Relaxed structures: AlSb

In strained AlSb, one Al atom in 16 was replaced by Mg, Cd or Pb. All runs used one cell of 32 atoms, in which the atoms and the lattice normal to the strained plane relaxed.

Mg substituting for Al in AlSb (Cmc21), under +0.5% of biaxial strain in the (11-20) plane, 1 in 16, relaxed in PBEsol (VASP):
32
Lattice="7.1964 -7.5699 0 -7.1964 -7.5699 0 7.1964 0 -8.6663" pbc="T T T"
Sb 8.116 -12.594 -8.651
Sb 4.467 -10.071 -8.653
Sb 11.759 -10.155 -8.615
Al 3.6 -5.042 -8.624
Al 7.212 -2.557 -8.639
Sb 4.513 -13.901 -6.531
Sb 0.917 -8.831 -6.476
Al 3.594 -8.833 -6.462
Sb 8.113 -8.831 -6.523
Al 10.79 -8.833 -6.537
Al -0.002 -6.318 -6.501
Sb 4.513 -6.331 -6.469
Al 7.194 -6.318 -6.499
Al 3.6 -12.612 -4.375
Sb 4.563 -10.155 -4.384
Al 7.212 -10.127 -4.36
Al -0.057 -10.096 -4.32
Sb 0.92 -5.07 -4.318
Al 3.602 -5.018 -4.317
Sb 8.116 -5.024 -4.348
Sb 4.467 -2.501 -4.347
Al -3.63 -8.807 -2.167
Sb 0.829 -8.834 -2.167
Mg 3.588 -8.805 -2.167
Sb -2.735 -6.288 -2.167
Al -0.059 -6.341 -2.167
Al 7.212 -6.282 -2.167
Sb 4.562 -6.222 -2.167
Sb 0.886 -1.257 -2.167
Al -0.057 -10.096 -0.013
Sb 0.92 -5.07 -0.015
Al 3.602 -5.018 -0.016

Cd substituting for Al in AlSb (Cmc21), under +0.5% of biaxial strain in the (11-20) plane, 1 in 16, relaxed in PBEsol (VASP):
32
Lattice="7.1964 -7.5699 0 -7.1964 -7.5699 0 7.1964 0 -8.6632" pbc="T T T"
Sb 8.116 -12.595 -8.651
Sb 11.759 -10.151 -8.614
Sb 4.469 -10.076 -8.649
Al 3.598 -5.041 -8.625
Al 7.216 -2.554 -8.64
Sb 4.514 -13.898 -6.526
Sb 0.916 -8.829 -6.475
Al 3.593 -8.829 -6.461
Sb 8.113 -8.829 -6.52
Al 10.789 -8.829 -6.533
Al -0.001 -6.317 -6.499
Sb 4.514 -6.328 -6.469
Al 7.196 -6.317 -6.495
Al 3.598 -12.611 -4.369
Sb 4.563 -10.151 -4.38
Al 7.216 -10.124 -4.355
Al -0.054 -10.098 -4.323
Sb 0.92 -5.068 -4.319
Al 3.6 -5.023 -4.317
Sb 8.116 -5.025 -4.344
Sb 4.469 -2.506 -4.346
Al -3.627 -8.808 -2.166
Sb 0.821 -8.831 -2.166
Cd 3.573 -8.809 -2.166
Sb -2.731 -6.289 -2.166
Al -0.055 -6.333 -2.166
Al 7.212 -6.286 -2.166
Sb 4.558 -6.233 -2.166
Sb 0.889 -1.257 -2.166
Al -0.054 -10.098 -0.009
Sb 0.92 -5.068 -0.013
Al 3.6 -5.023 -0.015

Pb substituting for Al in AlSb (Cmc21), under +0.5% of biaxial strain in the (11-20) plane, 1 in 16, relaxed in PBEsol (VASP):
32
Lattice="7.1964 -7.5699 0 -7.1964 -7.5699 0 7.1964 0 -8.766" pbc="T T T"
Sb 4.46 -10.057 -8.756
Sb 8.109 -12.609 -8.747
Al 7.139 -10.112 -8.735
Al 3.589 -5.097 -8.731
Al 10.786 -5.004 -8.733
Al 7.258 -2.543 -8.738
Sb 4.6 -2.655 -8.574
Sb 4.513 -13.895 -6.601
Sb 0.91 -8.827 -6.553
Al 3.586 -8.82 -6.575
Sb 8.106 -8.827 -6.596
Al 10.782 -8.82 -6.574
Al 0 -6.312 -6.576
Al 7.196 -6.312 -6.573
Sb 4.513 -6.325 -6.548
Sb 4.6 -10.225 -4.575
Al 3.589 -12.666 -4.418
Al -0.058 -10.112 -4.414
Al 7.258 -10.113 -4.411
Sb 0.912 -5.076 -4.38
Al 3.589 -5.004 -4.416
Sb 8.109 -5.039 -4.402
Sb 4.46 -2.487 -4.393
Al -3.615 -8.825 -2.191
Sb 0.667 -8.846 -2.191
Pb 3.616 -8.821 -2.191
Sb -2.734 -6.291 -2.191
Al -0.05 -6.287 -2.191
Al 7.25 -6.277 -2.191
Sb 4.594 -6.043 -2.191
Sb 0.878 -1.264 -2.191
Sb 0.912 -5.076 -0.003
